Computed properties of CsInCdBr6 (P312)

This crystal was derived from CsScCdBr6 (P312) by replacing Sc by In.

Our DFT code relaxed the cell in HSE06, with our DFT code's soft PAW datasets, plane waves to 420 eV, Gaussian smearing of 0.02 eV. A copy was also relaxed with r2SCAN (our DFT code) and the machine-learned potential MACE-MPA-0.

Computing times, on virtual CPUs of a shared AMD EPYC server
Method | k-points | One run
HSE06 (our DFT code) | 5×5×4 | 1.9 min on 4 CPUs
r2SCAN (our DFT code) | 5×5×4 | 96 s on 1 CPU
LAK (VASP) | 5×5×4 | not given
mBEEF (VASP) | 5×5×4 | not given
DD-r2SCANH (VASP) | 3×3×2 | not given
MACE-MPA-0 | n/a | under 1 s on 1 CPU
One run is the wall time to compute the 9-atom cell from scratch, at fixed geometry with those k-points, plus any analysis of its bands, orbitals and charges, which differs between methods. One run of DD-r2SCANH (VASP) leaves out the run for its permittivity.

The formation energy's elemental references include the Br2 molecule.

The crystal is trigonal (P312). Its primitive cell in extended XYZ format, in Å:
9
Lattice="7.1225 0 0 -3.5612 6.1683 0 0 0 8.2197" pbc="T T T"
In 3.561 2.056 4.11
Br 2.641 0.063 2.544
Br 5.748 2.256 2.544
Br 2.295 3.85 2.544
Br 4.827 3.85 5.676
Br 4.482 0.063 5.676
Br 1.375 2.256 5.676
Cd 0 4.112 4.11
Cs 0 0 0

Property | Method and value
Band gap (eV) | HSE06 gives 3.91, r2SCAN gives 3.30
Formation energy (eV/atom) | HSE06 gives −1.276, r2SCAN gives −1.400, MACE-MPA-0 gives −1.262
Volume per atom (Å³) | HSE06 gives 40.12, r2SCAN gives 39.66, MACE-MPA-0 gives 41.81
Bulk modulus (GPa) | MACE-MPA-0 gives 12
Harmonic-mean electron mass (m_e) | r2SCAN gives 0.667
Shear modulus (GPa) | MACE-MPA-0 gives 5

In HSE06 the gap is nearly direct. The hybrid DD-r2SCANH in the program VASP disagrees on the band gap, giving 5.59 eV. LDA in the program GPAW disagrees on the volume per atom, giving 35.98 Å³.

At 0 K, HSE06 finds no imaginary vibration at the zone centre.